Relaxed structures: Co4NiSi10

One point defect at a time was put into Co4NiSi10: Ni-on-Si antisite (site 1 of 5); Ni interstitial. The perfect cell has 45 atoms. Its lattice was held, and the atoms relaxed.

Co4NiSi10 (C2/m), relaxed in LDA:
{"group": "C2/m", "cell": {"a": 6.467, "b": 3.733, "c": 15.411, "beta": 98.04}, "sites": [["Co", "4i", 0.1002, 0, 0.3004], ["Co", "4i", 0.2, 0.5, 0.0999], ["Ni", "2d", 0, 0.5, 0.5], ["Si", "4i", 0.05, 0, 0.1496], ["Si", "4i", 0.0509, 0.5, 0.6533], ["Si", "4i", 0.149, 0, 0.4473], ["Si", "4i", 0.1502, 0.5, 0.9503], ["Si", "4i", 0.2494, 0.5, 0.2484]]}

A neutral Ni-on-Si antisite (site 1 of 5) in Co4NiSi10 (C2/m), 45-atom cell, relaxed in LDA:
45
Lattice="-5.6002 -3.2333 0 0 -6.4665 0 1.8667 1.0778 15.2592" pbc="T T T"
Si -3.746 -4.318 0.757
Si -0.001 -4.298 0.759
Si -1.856 -1.085 0.759
Co -1.869 -5.389 1.508
Co -3.735 -2.157 1.508
Co -0.001 -2.156 1.524
Si -3.727 -6.473 2.285
Si -0.002 -6.458 2.285
Si -1.875 -3.238 2.282
Si -1.867 -5.389 3.789
Si -3.734 -2.156 3.789
Si 0 -2.155 3.775
Co -3.736 -6.466 4.58
Co -1.863 -3.231 4.578
Co -0.001 -0.003 4.58
Si -1.868 -7.544 5.292
Si -3.732 -4.31 5.286
Si -0.001 -4.313 5.292
Si -3.733 -6.466 6.828
Si -1.865 -3.232 6.827
Si 0 0 6.828
Ni -1.867 -7.544 7.634
Ni -3.732 -4.31 7.625
Ni 0 -4.312 7.634
Si -1.869 -5.387 8.435
Si -3.734 -2.158 8.435
Si 0.003 -2.154 8.433
Si -1.866 -7.543 9.977
Si -3.733 -4.31 9.971
Si 0.001 -4.311 9.977
Co -1.868 -5.387 10.683
Co -3.733 -2.158 10.683
Co 0.003 -2.154 10.681
Si -3.734 -6.474 11.465
Si -0.007 -6.463 11.465
Si -1.859 -3.229 11.462
Si -3.734 -8.607 12.995
Si -1.854 -5.396 12.995
Si -0.012 -2.162 12.995
Co -3.734 -6.453 13.74
Co -1.878 -3.24 13.738
Co 0.012 -0.007 13.74
Ni -3.731 -4.31 14.501
Si 0 -4.311 14.481
Si -1.867 -1.078 14.481

A neutral Ni interstitial in Co4NiSi10 (C2/m), 45-atom cell, relaxed in LDA:
46
Lattice="-5.6002 -3.2333 0 0 -6.4665 0 1.8667 1.0778 15.2592" pbc="T T T"
Si 0.038 -4.325 0.594
Si -3.695 -4.324 0.753
Si -1.828 -1.091 0.753
Co -3.777 -8.588 1.548
Co 0.038 -2.264 1.548
Co -1.746 -5.354 1.55
Si -3.592 -6.42 2.216
Si -1.931 -3.187 2.216
Si 0.039 -0.132 2.216
Ni 0.038 -4.324 3.046
Si -1.926 -5.459 3.836
Si -3.596 -2.226 3.835
Si 0.038 -2.055 3.835
Co -3.769 -6.522 4.548
Co 0.039 -6.394 4.551
Co -1.754 -3.289 4.551
Si -3.695 -4.325 5.275
Si -1.828 -1.09 5.275
Si 0.04 -4.324 5.452
Si -3.704 -6.485 6.833
Si -1.816 -3.252 6.837
Si 0.04 0 6.837
Ni -3.693 -4.326 7.585
Ni -1.829 -1.089 7.585
Ni 0.043 -4.322 7.696
Si -1.833 -5.404 8.431
Si -3.685 -2.175 8.431
Si 0.038 -2.156 8.431
Si -3.693 -4.325 9.953
Si 0.042 -4.322 9.999
Si -1.827 -1.089 9.953
Co -1.826 -5.401 10.664
Co -3.685 -2.18 10.665
Co 0.034 -2.154 10.665
Si -3.692 -6.478 11.421
Si -1.825 -3.246 11.472
Si 0.04 -0.01 11.472
Si -1.824 -5.4 12.956
Si -3.693 -2.177 12.958
Si 0.032 -2.163 12.958
Co -3.697 -6.481 13.661
Co -1.826 -3.247 13.755
Co 0.039 -0.011 13.755
Si -3.694 -4.332 14.472
Si 0.046 -4.32 14.475
Si -1.834 -1.086 14.472
